Relaxed structures: HfSi2O6

One point defect at a time was put into HfSi2O6: O vacancy (site 1 of 3); Si-on-Hf antisite. The perfect cell has 36 atoms. Its lattice was held, and the atoms relaxed.

HfSi2O6 (C2/c), relaxed in HSE06:
{"group": "C2/c", "cell": {"a": 9.879, "b": 9.148, "c": 5.383, "beta": 109.22}, "sites": [["Hf", "4e", 0, 0.1157, 0.25], ["O", "8f", 0.1215, 0.064, 0.6392], ["O", "8f", 0.1442, 0.2547, 0.2158], ["O", "8f", 0.146, 0.4988, 0.962], ["Si", "8f", 0.2017, 0.4202, 0.2459]]}

HfSi2O6 (C2/c), relaxed in PBEsol:
{"group": "C2/c", "cell": {"a": 9.864, "b": 9.141, "c": 5.386, "beta": 109.25}, "sites": [["Hf", "4e", 0, 0.1144, 0.25], ["O", "8f", 0.1208, 0.0642, 0.6396], ["O", "8f", 0.1436, 0.4983, 0.9602], ["O", "8f", 0.1448, 0.2528, 0.2161], ["Si", "8f", 0.2013, 0.4198, 0.2458]]}

HfSi2O6 (C2/c), relaxed in r2SCAN:
{"group": "C2/c", "cell": {"a": 9.849, "b": 9.137, "c": 5.37, "beta": 109.34}, "sites": [["Hf", "4e", 0, 0.115, 0.25], ["O", "8f", 0.1219, 0.0648, 0.6413], ["O", "8f", 0.144, 0.4996, 0.9588], ["O", "8f", 0.1443, 0.2534, 0.212], ["Si", "8f", 0.2006, 0.4198, 0.2426]]}

HfSi2O6 (C2/c), relaxed in r2SCAN+rVV10:
{"group": "C2/c", "cell": {"a": 9.81, "b": 9.109, "c": 5.351, "beta": 109.39}, "sites": [["Hf", "4e", 0, 0.1146, 0.25], ["O", "8f", 0.1217, 0.0657, 0.6433], ["O", "8f", 0.1428, 0.4994, 0.4562], ["O", "8f", 0.1449, 0.2521, 0.2083], ["Si", "8f", 0.2001, 0.4192, 0.2396]]}

A neutral O vacancy (site 1 of 3) in HfSi2O6 (C2/c), 36-atom cell, relaxed in HSE06:
35
Lattice="-3.1651 -4.5739 -5.0842 -3.1651 4.5739 -5.0842 6.7143 4.5739 -5.0798" pbc="T T T"
O 0.534 2.242 -11.595
Si 1.801 5.332 -11.541
Hf -0.974 3.474 -11.4
O 2.461 6.824 -11.298
O -2.439 2.221 -11.241
O 1.968 4.621 -10.055
O -2.893 -0.028 -9.989
O -5.387 -0.601 -9.461
O -0.447 3.974 -9.452
Si -3.839 -0.737 -8.874
Si 0.194 -0.728 -8.894
Hf 3.139 1.061 -8.887
Si 1.124 3.866 -8.91
O 1.678 2.36 -8.723
O 1.743 -0.559 -8.285
O -0.744 0.017 -7.807
O 4.186 4.597 -7.808
O -3.816 0.01 -7.454
O 1.163 4.58 -7.458
O -1.324 5.149 -6.913
O -1.228 2.243 -6.517
Si -0.709 0.735 -6.363
Si 4.236 5.307 -6.36
Hf -2.751 3.474 -6.348
Si 0.217 5.272 -6.34
O 0.843 0.588 -5.784
O 5.778 5.168 -5.771
O -1.632 -0.021 -5.27
O 3.315 4.56 -5.254
O -2.107 -2.241 -3.977
O 2.843 2.332 -3.956
Si -1.594 -0.724 -3.824
Hf 1.34 1.064 -3.792
O -0.152 2.323 -3.625
O -0.052 -0.584 -3.244

A neutral O vacancy (site 1 of 3) in HfSi2O6 (C2/c), 36-atom cell, relaxed in PBEsol:
35
Lattice="-3.1573 -4.5706 -5.0847 -3.1573 4.5706 -5.0847 6.7068 4.5706 -5.0858" pbc="T T T"
O 0.545 2.258 -11.599
Si 1.789 5.328 -11.554
Hf -0.962 3.487 -11.404
O 2.454 6.833 -11.31
O -2.431 2.239 -11.247
O 1.989 4.625 -10.055
O -2.863 -0.022 -9.981
O -5.382 -0.605 -9.461
O -0.448 3.969 -9.451
Si -3.827 -0.739 -8.874
Si 0.196 -0.73 -8.899
Hf 3.136 1.047 -8.895
Si 1.132 3.864 -8.913
O 1.68 2.345 -8.727
O 1.753 -0.559 -8.291
O -0.757 0.023 -7.82
O 4.165 4.599 -7.826
O 1.187 4.576 -7.452
O -3.792 0.007 -7.444
O -1.326 5.147 -6.911
O -1.219 2.257 -6.514
Si -0.707 0.736 -6.365
Si 4.23 5.306 -6.368
Hf -2.747 3.479 -6.349
Si 0.223 5.273 -6.341
O 0.855 0.591 -5.789
O 5.78 5.167 -5.779
O -1.643 -0.032 -5.282
O 3.294 4.552 -5.269
O -2.096 -2.26 -3.971
O 2.846 2.313 -3.956
Si -1.591 -0.729 -3.825
Hf 1.341 1.052 -3.793
O -0.154 2.305 -3.629
O -0.041 -0.587 -3.246

A neutral O vacancy (site 1 of 3) in HfSi2O6 (C2/c), 36-atom cell, relaxed in r2SCAN:
35
Lattice="-3.1496 -4.5683 -5.0652 -3.1496 4.5683 -5.0652 6.6995 4.5683 -5.0721" pbc="T T T"
O 0.553 2.248 -11.578
Si 1.806 5.327 -11.493
Hf -0.954 3.479 -11.364
O -2.425 2.233 -11.185
O 2.455 6.826 -11.25
O 1.987 4.609 -10.01
O -2.858 -0.033 -9.937
O -5.359 -0.61 -9.417
O -0.434 3.96 -9.409
Si 0.199 -0.731 -8.883
Hf 3.14 1.052 -8.863
Si 1.136 3.859 -8.865
Si -3.813 -0.739 -8.826
O 1.678 2.347 -8.676
O 1.747 -0.566 -8.272
O -0.746 0.012 -7.799
O 4.168 4.583 -7.807
O -3.786 0.018 -7.41
O 1.182 4.584 -7.418
O -1.313 5.151 -6.877
O -1.208 2.254 -6.515
Si -0.703 0.739 -6.36
Si 4.225 5.301 -6.363
Hf -2.737 3.475 -6.326
Si 0.228 5.272 -6.303
O 0.849 0.596 -5.777
O 5.766 5.167 -5.77
O -1.634 -0.012 -5.27
O 3.297 4.558 -5.26
O -2.088 -2.25 -3.986
O 2.846 2.317 -3.962
Si -1.59 -0.727 -3.829
Hf 1.34 1.056 -3.78
O -0.155 2.309 -3.595
O -0.049 -0.591 -3.245

A neutral O vacancy (site 1 of 3) in HfSi2O6 (C2/c), 36-atom cell, relaxed in r2SCAN+rVV10:
35
Lattice="-3.1345 -4.5547 -5.0436 -3.1345 4.5547 -5.0436 6.6752 4.5547 -5.0553" pbc="T T T"
O 0.568 2.254 -11.55
Si 1.797 5.313 -11.435
Hf -0.942 3.475 -11.318
O 2.433 6.817 -11.194
O -2.419 2.239 -11.122
O 1.993 4.59 -9.958
O -2.833 -0.04 -9.882
O -5.337 -0.617 -9.369
O -0.431 3.942 -9.359
Si 0.203 -0.733 -8.863
Si -3.793 -0.742 -8.774
Hf 3.132 1.044 -8.83
Si 1.137 3.844 -8.814
O 1.667 2.33 -8.623
O 1.748 -0.571 -8.251
O -0.747 0.007 -7.783
O 4.146 4.563 -7.794
O -3.761 0.026 -7.365
O 1.19 4.579 -7.374
O -1.309 5.142 -6.837
O -1.189 2.26 -6.505
Si 4.211 5.29 -6.356
Si -0.695 0.742 -6.349
Hf -2.725 3.466 -6.299
Si 0.231 5.262 -6.261
O 0.855 0.603 -5.764
O 5.75 5.158 -5.76
O -1.632 -0.005 -5.263
O 3.278 4.551 -5.255
O -2.067 -2.255 -3.987
O 2.847 2.299 -3.963
Si -1.582 -0.729 -3.829
Hf 1.337 1.049 -3.763
O -0.164 2.29 -3.561
O -0.043 -0.597 -3.241

A neutral Si-on-Hf antisite in HfSi2O6 (C2/c), 36-atom cell, relaxed in HSE06:
{"group": "C2", "cell": {"a": 11.978, "b": 9.148, "c": 9.879, "beta": 121.93}, "sites": [["Hf", "2b", 0, 0.9799, 0.5], ["Hf", "4c", 0.2422, 0.253, 0.2512], ["O", "4c", 0.0181, 0.6422, 0.1452], ["O", "4c", 0.0314, 0.1231, 0.6635], ["O", "4c", 0.0569, 0.8026, 0.6744], ["O", "4c", 0.0582, 0.2853, 0.1883], ["O", "4c", 0.1145, 0.3544, 0.4745], ["O", "4c", 0.13, 0.8825, 0.277], ["O", "4c", 0.131, 0.3849, 0.7819], ["O", "4c", 0.1331, 0.8836, 0.955], ["O", "4c", 0.1478, 0.4603, 0.0521], ["O", "4c", 0.1956, 0.9302, 0.5702], ["O", "4c", 0.2248, 0.6098, 0.5862], ["O", "4c", 0.2445, 0.1294, 0.0871], ["Si", "2a", 0, 0.5402, 0], ["Si", "4c", 0.0008, 0.285, 0.3037], ["Si", "4c", 0.0108, 0.8011, 0.8036], ["Si", "4c", 0.2262, 0.4677, 0.9482], ["Si", "4c", 0.2496, 0.945, 0.4469]]}

A neutral Si-on-Hf antisite in HfSi2O6 (C2/c), 36-atom cell, relaxed in PBEsol:
{"group": "C2", "cell": {"a": 11.97, "b": 9.141, "c": 9.864, "beta": 121.83}, "sites": [["Hf", "2b", 0, 0.9912, 0.5], ["Hf", "4c", 0.2433, 0.2629, 0.243], ["O", "4c", 0.0124, 0.618, 0.1391], ["O", "4c", 0.0184, 0.133, 0.6618], ["O", "4c", 0.0497, 0.3247, 0.1672], ["O", "4c", 0.0589, 0.802, 0.6805], ["O", "4c", 0.1106, 0.3757, 0.4641], ["O", "4c", 0.1196, 0.8755, 0.9602], ["O", "4c", 0.1381, 0.858, 0.2823], ["O", "4c", 0.14, 0.386, 0.7833], ["O", "4c", 0.1705, 0.4498, 0.0647], ["O", "4c", 0.1904, 0.9339, 0.5682], ["O", "4c", 0.2324, 0.1295, 0.079], ["O", "4c", 0.2486, 0.6144, 0.6087], ["Si", "2a", 0, 0.4953, 0], ["Si", "4c", 0.0005, 0.3007, 0.7045], ["Si", "4c", 0.0067, 0.7814, 0.8075], ["Si", "4c", 0.2409, 0.4635, 0.9538], ["Si", "4c", 0.2436, 0.9477, 0.4423]]}

A neutral Si-on-Hf antisite in HfSi2O6 (C2/c), 36-atom cell, relaxed in r2SCAN:
{"group": "C2", "cell": {"a": 11.929, "b": 9.137, "c": 9.849, "beta": 121.83}, "sites": [["Hf", "2b", 0, 0.9801, 0.5], ["Hf", "4c", 0.2413, 0.2553, 0.2492], ["O", "4c", 0.0188, 0.6381, 0.1461], ["O", "4c", 0.0321, 0.123, 0.6649], ["O", "4c", 0.0561, 0.2895, 0.1863], ["O", "4c", 0.0564, 0.8018, 0.6746], ["O", "4c", 0.1125, 0.356, 0.4742], ["O", "4c", 0.1299, 0.8821, 0.9559], ["O", "4c", 0.1324, 0.8801, 0.2772], ["O", "4c", 0.1337, 0.386, 0.7814], ["O", "4c", 0.1507, 0.4583, 0.0537], ["O", "4c", 0.1962, 0.9315, 0.5704], ["O", "4c", 0.226, 0.6116, 0.5878], ["O", "4c", 0.2413, 0.1306, 0.0837], ["Si", "2a", 0, 0.5355, 0], ["Si", "4c", 0.0011, 0.2865, 0.6971], ["Si", "4c", 0.0088, 0.7986, 0.8033], ["Si", "4c", 0.2294, 0.4674, 0.9492], ["Si", "4c", 0.2494, 0.4457, 0.5534]]}

A neutral Si-on-Hf antisite in HfSi2O6 (C2/c), 36-atom cell, relaxed in r2SCAN+rVV10:
{"group": "C2", "cell": {"a": 11.877, "b": 9.109, "c": 9.81, "beta": 121.79}, "sites": [["Hf", "2b", 0, 0.9813, 0.5], ["Hf", "4c", 0.2403, 0.2581, 0.2468], ["O", "4c", 0.0186, 0.632, 0.1462], ["O", "4c", 0.0312, 0.1238, 0.6663], ["O", "4c", 0.0534, 0.2981, 0.1825], ["O", "4c", 0.0564, 0.801, 0.6753], ["O", "4c", 0.1106, 0.3591, 0.4731], ["O", "4c", 0.1263, 0.8799, 0.957], ["O", "4c", 0.1348, 0.8754, 0.2779], ["O", "4c", 0.1367, 0.3874, 0.7812], ["O", "4c", 0.1555, 0.4562, 0.0565], ["O", "4c", 0.1962, 0.9327, 0.5706], ["O", "4c", 0.23, 0.6134, 0.5911], ["O", "4c", 0.2374, 0.1318, 0.0798], ["Si", "2a", 0, 0.527, 0], ["Si", "4c", 0.0028, 0.2893, 0.6987], ["Si", "4c", 0.0071, 0.7942, 0.8033], ["Si", "4c", 0.2334, 0.4671, 0.9507], ["Si", "4c", 0.2493, 0.4464, 0.5539]]}
